Relaxed structures: UCo4Sn

In UCo4Sn, every Sn atom was replaced by Ga, In or Pb. Each began in the structure of UCo4Sn, and the atoms and the lattice relaxed within its symmetry.

UCo4Ga (F-43m), unstable to distortion according to a learned potential, relaxed in LDA (our DFT code):
{"group": "F-43m", "cell": {"a": 6.663}, "sites": [["Co", "16e", 0.1231, 0.1231, 0.3769], ["Ga", "4d", 0.25, 0.25, 0.75], ["U", "4a", 0, 0, 0]]}

UCo4Ga (F-43m), unstable to distortion according to a learned potential, relaxed in r2SCAN (VASP):
{"group": "F-43m", "cell": {"a": 6.745}, "sites": [["Co", "16e", 0.123, 0.123, 0.623], ["Ga", "4c", 0.25, 0.25, 0.25], ["U", "4a", 0, 0, 0]]}

UCo4Ga (F-43m), unstable to distortion according to a learned potential, relaxed in HSE06 (our DFT code):
{"group": "F-43m", "cell": {"a": 6.715}, "sites": [["Co", "16e", 0.123, 0.123, 0.623], ["Ga", "4c", 0.25, 0.25, 0.25], ["U", "4a", 0, 0, 0]]}

UCo4In (F-43m), spin-polarized, relaxed in LDA (our DFT code):
{"group": "F-43m", "cell": {"a": 6.79}, "sites": [["Co", "16e", 0.1235, 0.1235, 0.3765], ["In", "4d", 0.25, 0.25, 0.75], ["U", "4a", 0, 0, 0]]}

UCo4In (F-43m), spin-polarized, relaxed in r2SCAN (VASP) (doubtful):
{"group": "F-43m", "cell": {"a": 7.028}, "sites": [["Co", "16e", 0.1264, 0.1264, 0.6264], ["In", "4c", 0.25, 0.25, 0.25], ["U", "4a", 0, 0, 0]]}

UCo4Pb (F-43m), relaxed in LDA (our DFT code):
{"group": "F-43m", "cell": {"a": 6.857}, "sites": [["Co", "16e", 0.1236, 0.1236, 0.3764], ["Pb", "4d", 0.25, 0.25, 0.75], ["U", "4a", 0, 0, 0]]}

UCo4Pb (F-43m), relaxed in r2SCAN (VASP):
{"group": "F-43m", "cell": {"a": 6.95}, "sites": [["Co", "16e", 0.1235, 0.1235, 0.6235], ["Pb", "4c", 0.25, 0.25, 0.25], ["U", "4a", 0, 0, 0]]}

UCo4Pb (F-43m), relaxed in HSE06 (our DFT code):
{"group": "F-43m", "cell": {"a": 6.908}, "sites": [["Co", "16e", 0.1234, 0.1234, 0.3766], ["Pb", "4d", 0.25, 0.25, 0.75], ["U", "4a", 0, 0, 0]]}
